Crystal record: MgZn4Te5 (R3m)

MgZn4Te5 was modelled from MgZn4O5 (R3m; itself made from ZnO by substitution) by replacing O by Te.

Method
PBEsol: plane-wave DFT, gave the structure
HSE06: hybrid DFT, at the PBEsol geometry
MACE-MPA-0+D3(BJ): machine-learned potential, relaxed for itself

Computing times, on virtual CPUs of a shared Intel Xeon (Granite Rapids) server
Method | k-points | One run
PBEsol | 6×6×6 | 3.2 min on 1 CPU
r2SCAN+D3(BJ) | 6×6×6 | 1.9 min on 1 CPU
HSE06 | 3×3×3 | 5 min on 2 CPUs
MACE-MPA-0+D3(BJ) | n/a | under 1 s on 1 CPU
One run is the wall time to compute the 10-atom cell from scratch, at fixed geometry with those k-points, plus any analysis of its bands, orbitals and charges, which differs between methods.

Spin-orbit coupling is left out of the properties listed below, though the crystal holds Te.

Properties
Band gap (eV): PBEsol gives 1.27, HSE06 gives 2.40
Formation energy (eV/atom): PBEsol gives −0.473, MACE-MPA-0+D3(BJ) gives −0.459
Volume per atom (Å³): PBEsol gives 28.93, MACE-MPA-0+D3(BJ) gives 29.53
Bulk modulus (GPa): MACE-MPA-0+D3(BJ) gives 50
Harmonic-mean electron mass (m_e): PBEsol gives 0.094
Harmonic-mean hole mass (m_e): PBEsol gives 0.21

In PBEsol the gap is direct; the valence edge is mainly Te p; the conduction edge is mainly Zn s and Te s.

Stability
At 0 K, MACE-MPA-0+D3(BJ) finds no imaginary vibration in a supercell of 40 atoms.

Structure
The crystal is trigonal (R3m). Its primitive cell in POSCAR format:
MgZn4Te5
1.0
4.3319 0 0
2.166 -3.7516 0
-2.166 1.2505 -17.8012
Te Mg Zn
5 1 4
Direct
0.3501 0.3501 0.0502
0.7485 0.7485 0.2456
0.1472 0.1472 0.4416
0.5531 0.5531 0.6594
0.9516 0.9516 0.8547
0.1995 0.1995 0.5985
0.0008 0.0008 0.0023
0.3993 0.3993 0.1978
0.7977 0.7977 0.393
0.6023 0.6023 0.807

Mg has 4 Te at 2.73 to 2.79 Å; Zn has 4 Te at 2.62 to 2.65 Å.